Relaxed structures: WMoN2

The amount of Ta in WMoN2 was varied, by putting it in place of one Mo atom (site 1 of 2) in cells of 32 and 16 atoms. In each cell the atoms and the lattice relaxed.

Ta substituting for Mo (site 1 of 2) in WMoN2 (P3m1), 12.5% Ta, relaxed in PBEsol (VASP):
{"group": "P3m1", "cell": {"a": 5.679, "c": 11.43}, "sites": [["Mo", "1a", 0, 0, 0.0007], ["Mo", "3d", 0.001, 0.5005, 0.2485], ["Mo", "3d", 0.5006, 0.0011, 0.0019], ["N", "1b", "1/3", "2/3", 0.1275], ["N", "1b", "1/3", "2/3", 0.3719], ["N", "1c", "2/3", "1/3", 0.6316], ["N", "1c", "2/3", "1/3", 0.8694], ["N", "3d", 0.1669, 0.3337, 0.8696], ["N", "3d", 0.1669, 0.3337, 0.6312], ["N", "3d", 0.3334, 0.1667, 0.3713], ["N", "3d", 0.3336, 0.1668, 0.1276], ["Ta", "1a", 0, 0, 0.2486], ["W", "1a", 0, 0, 0.4995], ["W", "1a", 0, 0, 0.7514], ["W", "3d", 0.5001, 0.0003, 0.7514], ["W", "3d", 0.5008, 0.0017, 0.4983]]}

Ta substituting for Mo (site 1 of 2) in WMoN2 (P3m1), 25% Ta, relaxed in PBEsol (VASP):
16
Lattice="1.422 -2.463 0 -2.8441 0 0 0 0 -22.9043" pbc="T T T"
Mo 0 0 -22.898
N -1.422 -0.821 -21.371
W 0 0 -20.028
N -1.422 -0.821 -18.651
W 0 0 -17.145
N 0 -1.642 -15.694
Mo 0 0 -14.298
N 0 -1.642 -12.926
Mo 0 0 -11.491
N -1.422 -0.821 -9.986
W 0 0 -8.634
N -1.422 -0.821 -7.269
W 0 0 -5.736
N 0 -1.642 -4.296
Ta 0 0 -2.847
N 0 -1.642 -1.417
